Relaxed structures: Ni2Cu4Al9

Hydrostatic pressure was applied to Ni2Cu4Al9. The atoms and the lattice relaxed at each pressure.

Ni2Cu4Al9 (P-3m1), relaxed in PBEsol (GPAW):
{"group": "P-3m1", "cell": {"a": 4.091, "c": 14.699}, "sites": [["Al", "1a", 0, 0, 0], ["Al", "2c", 0, 0, 0.3486], ["Al", "2d", "1/3", "2/3", 0.1204], ["Al", "2d", "1/3", "2/3", 0.4538], ["Al", "2d", "1/3", "2/3", 0.7806], ["Cu", "2d", "1/3", "2/3", 0.2859], ["Cu", "2d", "1/3", "2/3", 0.9485], ["Ni", "2d", "1/3", "2/3", 0.6179]]}

Ni2Cu4Al9 (P-3m1), relaxed in MS-PBEl (VASP):
{"group": "P-3m1", "cell": {"a": 4.102, "c": 14.735}, "sites": [["Al", "1a", 0, 0, 0], ["Al", "2c", 0, 0, 0.3477], ["Al", "2d", "1/3", "2/3", 0.1204], ["Al", "2d", "1/3", "2/3", 0.4538], ["Al", "2d", "1/3", "2/3", 0.7807], ["Cu", "2d", "1/3", "2/3", 0.2859], ["Cu", "2d", "1/3", "2/3", 0.949], ["Ni", "2d", "1/3", "2/3", 0.618]]}

Ni2Cu4Al9 (P-3m1), at 5 GPa, relaxed in r2SCAN (VASP):
{"group": "P-3m1", "cell": {"a": 4.034, "c": 14.516}, "sites": [["Al", "1a", 0, 0, 0], ["Al", "2c", 0, 0, 0.348], ["Al", "2d", "1/3", "2/3", 0.1199], ["Al", "2d", "1/3", "2/3", 0.4536], ["Al", "2d", "1/3", "2/3", 0.7808], ["Cu", "2d", "1/3", "2/3", 0.2852], ["Cu", "2d", "1/3", "2/3", 0.9482], ["Ni", "2d", "1/3", "2/3", 0.6177]]}

Ni2Cu4Al9 (P-3m1), at 5 GPa, relaxed in PBEsol (GPAW):
{"group": "P-3m1", "cell": {"a": 4.038, "c": 14.533}, "sites": [["Al", "1a", 0, 0, 0], ["Al", "2c", 0, 0, 0.348], ["Al", "2d", "1/3", "2/3", 0.1203], ["Al", "2d", "1/3", "2/3", 0.4539], ["Al", "2d", "1/3", "2/3", 0.781], ["Cu", "2d", "1/3", "2/3", 0.2856], ["Cu", "2d", "1/3", "2/3", 0.9487], ["Ni", "2d", "1/3", "2/3", 0.618]]}

Ni2Cu4Al9 (P-3m1), at 5 GPa, relaxed in MS-PBEl (VASP):
{"group": "P-3m1", "cell": {"a": 4.047, "c": 14.566}, "sites": [["Al", "1a", 0, 0, 0], ["Al", "2c", 0, 0, 0.3472], ["Al", "2d", "1/3", "2/3", 0.1203], ["Al", "2d", "1/3", "2/3", 0.4538], ["Al", "2d", "1/3", "2/3", 0.7811], ["Cu", "2d", "1/3", "2/3", 0.2857], ["Cu", "2d", "1/3", "2/3", 0.9492], ["Ni", "2d", "1/3", "2/3", 0.6181]]}

Ni2Cu4Al9 (P-3m1), at 10 GPa, relaxed in r2SCAN (VASP):
{"group": "P-3m1", "cell": {"a": 3.99, "c": 14.376}, "sites": [["Al", "1a", 0, 0, 0], ["Al", "2c", 0, 0, 0.3475], ["Al", "2d", "1/3", "2/3", 0.1199], ["Al", "2d", "1/3", "2/3", 0.4537], ["Al", "2d", "1/3", "2/3", 0.7811], ["Cu", "2d", "1/3", "2/3", 0.285], ["Cu", "2d", "1/3", "2/3", 0.9483], ["Ni", "2d", "1/3", "2/3", 0.6177]]}

Ni2Cu4Al9 (P-3m1), at 10 GPa, relaxed in PBEsol (GPAW):
{"group": "P-3m1", "cell": {"a": 3.994, "c": 14.39}, "sites": [["Al", "1a", 0, 0, 0], ["Al", "2c", 0, 0, 0.3475], ["Al", "2d", "1/3", "2/3", 0.1203], ["Al", "2d", "1/3", "2/3", 0.4539], ["Al", "2d", "1/3", "2/3", 0.7814], ["Cu", "2d", "1/3", "2/3", 0.2854], ["Cu", "2d", "1/3", "2/3", 0.9488], ["Ni", "2d", "1/3", "2/3", 0.618]]}

Ni2Cu4Al9 (P-3m1), at 10 GPa, relaxed in MS-PBEl (VASP):
{"group": "P-3m1", "cell": {"a": 4.0, "c": 14.423}, "sites": [["Al", "1a", 0, 0, 0], ["Al", "2c", 0, 0, 0.3467], ["Al", "2d", "1/3", "2/3", 0.1202], ["Al", "2d", "1/3", "2/3", 0.4538], ["Al", "2d", "1/3", "2/3", 0.7814], ["Cu", "2d", "1/3", "2/3", 0.2853], ["Cu", "2d", "1/3", "2/3", 0.949], ["Ni", "2d", "1/3", "2/3", 0.618]]}

Ni2Cu4Al9 (P-3m1), at 15 GPa, relaxed in r2SCAN (VASP):
{"group": "P-3m1", "cell": {"a": 3.952, "c": 14.253}, "sites": [["Al", "1a", 0, 0, 0], ["Al", "2c", 0, 0, 0.3471], ["Al", "2d", "1/3", "2/3", 0.1199], ["Al", "2d", "1/3", "2/3", 0.4537], ["Al", "2d", "1/3", "2/3", 0.7814], ["Cu", "2d", "1/3", "2/3", 0.2849], ["Cu", "2d", "1/3", "2/3", 0.9484], ["Ni", "2d", "1/3", "2/3", 0.6177]]}

Ni2Cu4Al9 (P-3m1), at 15 GPa, relaxed in PBEsol (GPAW):
{"group": "P-3m1", "cell": {"a": 3.955, "c": 14.265}, "sites": [["Al", "1a", 0, 0, 0], ["Al", "2c", 0, 0, 0.3471], ["Al", "2d", "1/3", "2/3", 0.1203], ["Al", "2d", "1/3", "2/3", 0.454], ["Al", "2d", "1/3", "2/3", 0.7817], ["Cu", "2d", "1/3", "2/3", 0.2852], ["Cu", "2d", "1/3", "2/3", 0.9488], ["Ni", "2d", "1/3", "2/3", 0.6179]]}

Ni2Cu4Al9 (P-3m1), at 15 GPa, relaxed in MS-PBEl (VASP):
{"group": "P-3m1", "cell": {"a": 3.961, "c": 14.295}, "sites": [["Al", "1a", 0, 0, 0], ["Al", "2c", 0, 0, 0.3464], ["Al", "2d", "1/3", "2/3", 0.1202], ["Al", "2d", "1/3", "2/3", 0.4539], ["Al", "2d", "1/3", "2/3", 0.7816], ["Cu", "2d", "1/3", "2/3", 0.2852], ["Cu", "2d", "1/3", "2/3", 0.949], ["Ni", "2d", "1/3", "2/3", 0.618]]}

Ni2Cu4Al9 (P-3m1), at 20 GPa, relaxed in r2SCAN (VASP):
{"group": "P-3m1", "cell": {"a": 3.918, "c": 14.143}, "sites": [["Al", "1a", 0, 0, 0], ["Al", "2c", 0, 0, 0.3468], ["Al", "2d", "1/3", "2/3", 0.1199], ["Al", "2d", "1/3", "2/3", 0.4538], ["Al", "2d", "1/3", "2/3", 0.7816], ["Cu", "2d", "1/3", "2/3", 0.2848], ["Cu", "2d", "1/3", "2/3", 0.9485], ["Ni", "2d", "1/3", "2/3", 0.6177]]}

Ni2Cu4Al9 (P-3m1), at 20 GPa, relaxed in PBEsol (GPAW):
{"group": "P-3m1", "cell": {"a": 3.92, "c": 14.154}, "sites": [["Al", "1a", 0, 0, 0], ["Al", "2c", 0, 0, 0.3467], ["Al", "2d", "1/3", "2/3", 0.1203], ["Al", "2d", "1/3", "2/3", 0.454], ["Al", "2d", "1/3", "2/3", 0.7819], ["Cu", "2d", "1/3", "2/3", 0.2851], ["Cu", "2d", "1/3", "2/3", 0.9489], ["Ni", "2d", "1/3", "2/3", 0.6179]]}

Ni2Cu4Al9 (P-3m1), at 20 GPa, relaxed in MS-PBEl (VASP):
{"group": "P-3m1", "cell": {"a": 3.926, "c": 14.178}, "sites": [["Al", "1a", 0, 0, 0], ["Al", "2c", 0, 0, 0.3462], ["Al", "2d", "1/3", "2/3", 0.1203], ["Al", "2d", "1/3", "2/3", 0.454], ["Al", "2d", "1/3", "2/3", 0.7819], ["Cu", "2d", "1/3", "2/3", 0.2853], ["Cu", "2d", "1/3", "2/3", 0.9492], ["Ni", "2d", "1/3", "2/3", 0.618]]}
